Orthorhombic HfPd6Zn5 from first principles

The starting structure is a calculated one from the Alexandria database (agm006102822).

We optimised the atoms and lattice with plane-wave r2SCAN in our DFT code, keeping the symmetry. We then ran the hybrid HSE06 (our DFT code) on the result. For comparison we relaxed it with PBEsol (our DFT code) and the machine-learned potential PET-OMat-S.

Computing times, on virtual CPUs of a shared Intel Xeon server
Method | k-points | One run
r2SCAN (our DFT code) | 9×9×5 | 3 min on 1 CPU
r2SCAN (VASP) | 9×9×5 | not given
PBEsol (our DFT code) | 9×9×5 | 89 s on 1 CPU
r2SCAN+SOC (our DFT code) | 9×9×5 | 2.4 min on 6 CPUs
HSE06 (our DFT code) | 9×9×5 | 92 s on 16 CPUs
HSE12 (our DFT code) | 9×9×5 | 96 s on 16 CPUs
PET-OMat-S | n/a | under 1 s on 1 CPU
One run is the wall time to compute the 12-atom cell from scratch, at fixed geometry with those k-points, plus any analysis of its bands, orbitals and charges, which differs between methods.

HSE06 tends to make a metal's bands too wide and its moments too large, so a GGA is often nearer to measurement. The density of states is a broadened average over interpolated bands, and can be 20% or more from the value at the Fermi level itself.

The crystal is orthorhombic, Cmmm (No. 65), with a = 4.079 Å, b = 12.143 Å, c = 7.077 Å. Its sites are Zn 2d (0, 0, 1/2), 4i (0, 0.3274, 0), 4j (0, 0.3370, 1/2); Pd 4l (0, 1/2, 0.255), 8n (0, 0.1686, 0.257); Hf 2a (0, 0, 0).

At 0 K, PBEsol finds no imaginary vibration at the zone centre.

Property | Method and value
Formation energy (eV/atom) | r2SCAN gives −0.618, PBEsol gives −0.606, PET-OMat-S gives −0.604
Volume per atom (Å³) | r2SCAN gives 14.61, PBEsol gives 14.36, PET-OMat-S gives 15.08
Bulk modulus (GPa) | PBEsol gives 167, PET-OMat-S gives 140
Density of states within 0.4 eV of E_F (states/eV per atom) | r2SCAN gives 0.32, HSE06 gives 0.25, PBEsol gives 0.32
Shear modulus (GPa) | PBEsol gives 60, PET-OMat-S gives 47
Debye temperature from elasticity (K) | PBEsol gives 320, PET-OMat-S gives 285
Highest phonon at Γ (cm⁻¹) | PBEsol gives 202, PET-OMat-S gives 186

It has no band gap in r2SCAN. It has none in HSE06 or HSE12 either.